Relaxed structures: Zr5RuSb3

One point defect at a time was put into Zr5RuSb3: Ru-on-Zr antisite (7-fold site); Ru vacancy; Sb vacancy. The perfect cell has 36 atoms. Its lattice was held, and the atoms relaxed.

A neutral Ru-on-Zr antisite (7-fold site) in Zr5RuSb3 (P63/mcm), 36-atom cell, relaxed in r2SCAN:
{"group": "Amm2", "cell": {"a": 11.725, "b": 15.058, "c": 8.694}, "sites": [["Ru", "2a", 0, 0, 0.6716], ["Ru", "4c", 0.1138, 0, 0.925], ["Ru", "4c", 0.3779, 0, 0.9977], ["Sb", "2a", 0, 0, 0.3744], ["Sb", "2b", 0.5, 0, 0.4003], ["Sb", "4c", 0.2389, 0, 0.6232], ["Sb", "4d", 0, 0.1914, 0.8082], ["Sb", "4e", 0.5, 0.1976, 0.8139], ["Sb", "8f", 0.2485, 0.1968, 0.2065], ["Zr", "2b", 0.5, 0, 0.746], ["Zr", "4c", 0.2505, 0, 0.2378], ["Zr", "4d", 0, 0.121, 0.1264], ["Zr", "4e", 0.5, 0.1288, 0.1388], ["Zr", "8f", 0.1228, 0.1646, 0.506], ["Zr", "8f", 0.2559, 0.1347, 0.8919], ["Zr", "8f", 0.3722, 0.1641, 0.512]]}

A neutral Ru-on-Zr antisite (7-fold site) in Zr5RuSb3 (P63/mcm), 36-atom cell, relaxed in PBEsol:
{"group": "Amm2", "cell": {"a": 11.591, "b": 14.91, "c": 8.608}, "sites": [["Ru", "2b", 0.5, 0, 0.6736], ["Ru", "4c", 0.1211, 0, 0.9975], ["Ru", "4c", 0.3859, 0, 0.9289], ["Sb", "2a", 0, 0, 0.3977], ["Sb", "2b", 0.5, 0, 0.3756], ["Sb", "4c", 0.2605, 0, 0.6222], ["Sb", "4d", 0, 0.1969, 0.8141], ["Sb", "4e", 0.5, 0.1901, 0.8081], ["Sb", "8f", 0.2514, 0.1968, 0.2063], ["Zr", "2a", 0, 0, 0.7422], ["Zr", "4c", 0.2509, 0, 0.2389], ["Zr", "4d", 0, 0.1304, 0.1394], ["Zr", "4e", 0.5, 0.1222, 0.128], ["Zr", "8f", 0.1275, 0.164, 0.5117], ["Zr", "8f", 0.2438, 0.135, 0.8908], ["Zr", "8f", 0.377, 0.165, 0.5055]]}

A neutral Ru vacancy in Zr5RuSb3 (P63/mcm), 36-atom cell, relaxed in r2SCAN:
{"group": "P-31m", "cell": {"a": 8.694, "c": 11.725}, "sites": [["Ru", "1b", 0, 0, 0.5], ["Ru", "2e", 0, 0, 0.2356], ["Sb", "6k", 0, 0.3834, 0.8763], ["Sb", "6k", 0, 0.3958, 0.3744], ["Zr", "2c", "1/3", "2/3", 0], ["Zr", "2d", "1/3", "2/3", 0.5], ["Zr", "4h", "1/3", "2/3", 0.2478], ["Zr", "6k", 0, 0.2521, 0.6238], ["Zr", "6k", 0, 0.2654, 0.1338]]}

A neutral Ru vacancy in Zr5RuSb3 (P63/mcm), 36-atom cell, relaxed in PBEsol:
{"group": "P-31m", "cell": {"a": 8.608, "c": 11.591}, "sites": [["Ru", "1b", 0, 0, 0.5], ["Ru", "2e", 0, 0, 0.24], ["Sb", "6k", 0, 0.3859, 0.8758], ["Sb", "6k", 0, 0.3944, 0.374], ["Zr", "2c", "1/3", "2/3", 0], ["Zr", "2d", "1/3", "2/3", 0.5], ["Zr", "4h", "1/3", "2/3", 0.248], ["Zr", "6k", 0, 0.2552, 0.6238], ["Zr", "6k", 0, 0.2624, 0.1312]]}

A neutral Sb vacancy in Zr5RuSb3 (P63/mcm), 36-atom cell, relaxed in r2SCAN:
{"group": "Amm2", "cell": {"a": 11.725, "b": 15.058, "c": 8.694}, "sites": [["Ru", "4c", 0.1196, 0, 0.9935], ["Ru", "4c", 0.377, 0, 0.9843], ["Sb", "2b", 0.5, 0, 0.3919], ["Sb", "4c", 0.2401, 0, 0.5963], ["Sb", "4d", 0, 0.1932, 0.8101], ["Sb", "4e", 0.5, 0.197, 0.8065], ["Sb", "8f", 0.2507, 0.1978, 0.2021], ["Zr", "2a", 0, 0, 0.7192], ["Zr", "2b", 0.5, 0, 0.7316], ["Zr", "4c", 0.2565, 0, 0.2373], ["Zr", "4d", 0, 0.1236, 0.1386], ["Zr", "4e", 0.5, 0.1241, 0.1323], ["Zr", "8f", 0.1238, 0.1691, 0.5045], ["Zr", "8f", 0.2493, 0.1304, 0.8809], ["Zr", "8f", 0.3753, 0.1667, 0.5042]]}

A neutral Sb vacancy in Zr5RuSb3 (P63/mcm), 36-atom cell, relaxed in PBEsol:
{"group": "Amm2", "cell": {"a": 11.591, "b": 14.91, "c": 8.608}, "sites": [["Ru", "4c", 0.1221, 0, 0.988], ["Ru", "4c", 0.3824, 0, 0.9874], ["Sb", "2a", 0, 0, 0.3906], ["Sb", "4c", 0.2569, 0, 0.5972], ["Sb", "4d", 0, 0.1964, 0.8073], ["Sb", "4e", 0.5, 0.1917, 0.812], ["Sb", "8f", 0.2496, 0.1975, 0.2021], ["Zr", "2a", 0, 0, 0.7313], ["Zr", "2b", 0.5, 0, 0.706], ["Zr", "4c", 0.2481, 0, 0.2394], ["Zr", "4d", 0, 0.1266, 0.1341], ["Zr", "4e", 0.5, 0.1228, 0.1436], ["Zr", "8f", 0.1246, 0.1665, 0.5042], ["Zr", "8f", 0.2495, 0.1305, 0.8796], ["Zr", "8f", 0.3762, 0.1694, 0.5044]]}
